Relaxed structures: HBiSe2O6

Sheets with different numbers of (001) layers were taken from layered HBiSe2O6, stacked as in the bulk. Each sheet stands free in vacuum, and its atoms and in-plane lattice relaxed.

HBiSe2O6 (Cc), relaxed in HSE06+D3 (VASP):
{"group": "Cc", "cell": {"a": 5.433, "b": 7.772, "c": 14.432, "beta": 90.64}, "sites": [["Bi", "4a", 0.0223, 0.1943, 0.009], ["H", "4a", 0.445, 0.3976, 0.7031], ["O", "4a", 0.0894, 0.0231, 0.2086], ["O", "4a", 0.2466, 0.3475, 0.3903], ["O", "4a", 0.2681, 0.2188, 0.8848], ["O", "4a", 0.2746, 0.2578, 0.651], ["O", "4a", 0.3493, 0.3482, 0.0817], ["O", "4a", 0.4202, 0.0397, 0.4785], ["Se", "4a", 0.4751, 0.0566, 0.8723], ["Se", "4a", 0.4967, 0.3106, 0.1828]]}

HBiSe2O6 (Cc), relaxed in rVV10 (our DFT code):
{"group": "Cc", "cell": {"a": 5.492, "b": 7.754, "c": 14.11, "beta": 90.27}, "sites": [["Bi", "4a", 0.0164, 0.1833, 0.0098], ["H", "4a", 0.4631, 0.3891, 0.7146], ["O", "4a", 0.1096, 0.0336, 0.2105], ["O", "4a", 0.2498, 0.3552, 0.3824], ["O", "4a", 0.265, 0.2229, 0.877], ["O", "4a", 0.2704, 0.2641, 0.653], ["O", "4a", 0.3448, 0.3554, 0.0813], ["O", "4a", 0.4053, 0.0391, 0.4801], ["Se", "4a", 0.4688, 0.0511, 0.8667], ["Se", "4a", 0.4941, 0.3139, 0.1868]]}

HBiSe2O6 (Cc), relaxed in r2SCAN+D3(BJ) (our DFT code):
{"group": "Cc", "cell": {"a": 5.468, "b": 7.63, "c": 14.031, "beta": 90.63}, "sites": [["Bi", "4a", 0.0214, 0.1931, 0.0084], ["H", "4a", 0.442, 0.3924, 0.7083], ["O", "4a", 0.087, 0.0287, 0.2147], ["O", "4a", 0.2445, 0.3343, 0.3856], ["O", "4a", 0.2659, 0.2265, 0.8792], ["O", "4a", 0.2778, 0.2507, 0.651], ["O", "4a", 0.3485, 0.3534, 0.0817], ["O", "4a", 0.4259, 0.0312, 0.4796], ["Se", "4a", 0.4765, 0.0624, 0.8683], ["Se", "4a", 0.4979, 0.3109, 0.1852]]}

A sheet of HBiSe2O6 (Cc), 1 layer, relaxed in HSE06+D3 (VASP):
10
Lattice="4.7442 -0.0693 0 -1.634 4.3937 0 0 0 17.9088" pbc="T T F"
Se 2.003 2.011 6.459
O 1.651 0.398 6.677
O 3.678 2.089 6.738
O 1.554 2.71 7.987
Bi -0.45 3.429 8.452
O -0.474 1.335 9.581
O 0.627 4.301 10.597
Se 3.579 0.821 11.046
H -0.787 4.194 11.311
O 3 3.869 11.473

A sheet of HBiSe2O6 (Cc), 1 layer, relaxed in rVV10 (our DFT code):
10
Lattice="4.8044 -0.0479 0 -1.6374 4.2946 0 0 0 17.9088" pbc="T T F"
Se 2.058 2.08 6.412
O 1.61 0.435 6.547
O 3.775 2.051 6.707
O 1.64 2.742 8.024
Bi -0.46 3.465 8.448
O -0.442 1.271 9.553
O 0.612 4.25 10.651
Se 3.655 0.811 11.067
H -0.813 3.962 11.424
O 3.028 3.624 11.489

A sheet of HBiSe2O6 (Cc), 1 layer, relaxed in r2SCAN+D3(BJ) (our DFT code):
10
Lattice="4.7587 -0.089 0 -1.6585 4.2989 0 0 0 17.9088" pbc="T T F"
Se 2.003 2.033 6.459
O 1.581 0.422 6.618
O 3.68 2.016 6.774
O 1.558 2.707 8.011
Bi -0.476 3.425 8.464
O -0.456 1.297 9.562
O 0.607 4.237 10.645
Se 3.65 0.766 11.052
H -0.818 3.988 11.346
O 2.983 3.618 11.388

A sheet of HBiSe2O6 (Cc), 2 layers, relaxed in HSE06+D3 (VASP):
20
Lattice="4.7284 -0.0483 0 -1.611 4.4316 0 0 0 24.962" pbc="T T F"
Se 2.004 1.964 6.297
O 1.695 0.345 6.534
O 3.68 2.091 6.549
O 1.56 2.665 7.826
Bi -0.439 3.397 8.279
O 4.246 1.238 9.383
O 0.644 4.276 10.411
Se 3.545 0.81 10.85
H -0.764 4.223 11.132
O 3.008 3.923 11.307
Se 1.268 2.615 13.705
O 0.857 4.25 13.923
O -0.173 1.817 13.97
O 2.073 2.443 15.236
Bi 3.432 0.8 15.684
O 1.438 0.076 16.798
O 3.91 2.108 17.793
Se -0.358 3.692 18.254
H 4.295 0.761 18.523
O 2.77 4.211 18.718

A sheet of HBiSe2O6 (Cc), 2 layers, relaxed in rVV10 (our DFT code):
20
Lattice="4.7511 -0.0362 0 -1.6071 4.4456 0 0 0 24.962" pbc="T T F"
Se 2.025 2.055 6.369
O 1.659 0.395 6.567
O 3.75 2.13 6.606
O 1.626 2.763 7.966
Bi -0.463 3.508 8.385
O -0.425 1.28 9.466
O 0.641 4.311 10.522
Se 3.591 0.824 10.962
H -0.754 4.15 11.326
O 3.032 3.828 11.42
Se 1.345 2.645 13.573
O -0.119 1.779 13.819
O 0.868 4.314 13.773
O 2.147 2.536 15.17
Bi 3.538 0.796 15.595
O 1.38 0.1 16.651
O -0.727 2.126 17.729
Se -0.393 3.736 18.155
H 4.164 0.679 18.533
O 2.616 4.12 18.587

A sheet of HBiSe2O6 (Cc), 2 layers, relaxed in r2SCAN+D3(BJ) (our DFT code):
20
Lattice="4.6761 0.0261 0 -1.5239 4.3922 0 0 0 24.962" pbc="T T F"
Se 2.047 1.931 6.449
O 1.789 0.289 6.648
O 3.731 2.091 6.68
O 1.609 2.572 8.018
Bi -0.39 3.374 8.41
O 4.231 1.27 9.505
O 0.737 4.185 10.501
Se 3.48 0.855 10.958
H -0.655 4.207 11.256
O 3.077 3.986 11.501
Se 1.242 2.658 13.581
O -0.246 1.923 13.83
O 0.878 4.318 13.769
O 1.993 2.48 15.151
Bi 3.423 0.863 15.544
O 1.408 0.129 16.651
O 3.843 2.185 17.606
Se -0.276 3.665 18.091
H 4.265 0.877 18.38
O 2.834 4.303 18.644

A sheet of HBiSe2O6 (Cc), 3 layers, relaxed in HSE06+D3 (VASP):
30
Lattice="4.7305 -0.0446 0 -1.6088 4.4389 0 0 0 32.0152" pbc="T T F"
Se 1.94 1.94 6.161
O 1.635 0.32 6.402
O 3.616 2.074 6.41
O 1.495 2.643 7.689
Bi -0.504 3.375 8.14
O 4.187 1.219 9.243
O 0.588 4.259 10.267
Se 3.488 0.783 10.708
H -0.82 4.198 10.986
O 2.954 3.9 11.155
Se 1.275 2.574 13.539
O -0.172 1.784 13.802
O 0.872 4.212 13.752
O 2.076 2.4 15.071
Bi 3.439 0.756 15.512
O 1.439 0.011 16.599
O 3.914 2.067 17.633
Se -0.344 3.653 18.067
H 4.309 0.72 18.357
O 2.777 4.171 18.513
Se 2.091 2.153 20.904
O 3.77 2.309 21.124
O 1.818 0.527 21.162
O 1.656 2.847 22.437
Bi -0.343 3.591 22.879
O -0.383 1.471 23.991
O 2.34 0.041 24.988
Se 3.641 0.978 25.446
H -0.678 4.386 25.717
O 3.098 4.09 25.9

A sheet of HBiSe2O6 (Cc), 3 layers, relaxed in rVV10 (our DFT code):
30
Lattice="4.7674 -0.0251 0 -1.6023 4.4337 0 0 0 32.0152" pbc="T T F"
Se 2.03 2.079 6.32
O 1.66 0.419 6.516
O 3.755 2.153 6.556
O 1.628 2.782 7.917
Bi -0.464 3.522 8.331
O -0.433 1.287 9.41
O 0.645 4.327 10.466
Se 3.602 0.833 10.905
O 3.044 3.81 11.343
H -0.759 4.13 11.274
Se 1.349 2.613 13.497
O 0.876 4.283 13.695
O -0.116 1.751 13.752
O 2.158 2.508 15.091
Bi 3.55 0.769 15.518
O 1.386 0.086 16.577
O 3.964 2.075 17.634
Se -0.374 3.692 18.074
H 4.215 0.713 18.452
O 2.67 4.139 18.523
Se 2.072 2.185 20.692
O 1.731 0.515 20.92
O 3.805 2.277 20.898
O 1.691 2.882 22.296
Bi -0.414 3.615 22.706
O -0.386 1.353 23.761
O 2.263 0.049 24.846
Se 3.673 0.899 25.264
H -0.742 4.145 25.64
O 3.061 3.833 25.684

A sheet of HBiSe2O6 (Cc), 3 layers, relaxed in r2SCAN+D3(BJ) (our DFT code):
30
Lattice="4.6777 0.0458 0 -1.5065 4.3824 0 0 0 32.0152" pbc="T T F"
Se 2.003 1.901 6.432
O 1.765 0.255 6.627
O 3.685 2.079 6.657
O 1.56 2.526 8.006
Bi -0.432 3.344 8.385
O 4.172 1.265 9.487
O 0.697 4.153 10.47
Se 3.409 0.849 10.933
H -0.702 4.188 11.227
O 3.037 3.99 11.494
Se 1.169 2.639 13.549
O 0.83 4.305 13.724
O -0.329 1.929 13.803
O 1.915 2.46 15.121
Bi 3.355 0.85 15.504
O 1.338 0.094 16.585
O 3.745 2.178 17.573
Se -0.294 3.62 18.032
H 4.255 0.899 18.334
O 2.856 4.325 18.628
Se 2.175 2.126 20.666
O 3.859 2.349 20.85
O 1.997 0.473 20.895
O 1.742 2.738 22.245
Bi -0.249 3.577 22.615
O -0.316 1.438 23.723
O 2.367 0.025 24.683
Se 3.611 1.04 25.162
H -0.531 4.344 25.455
O 3.205 4.137 25.69
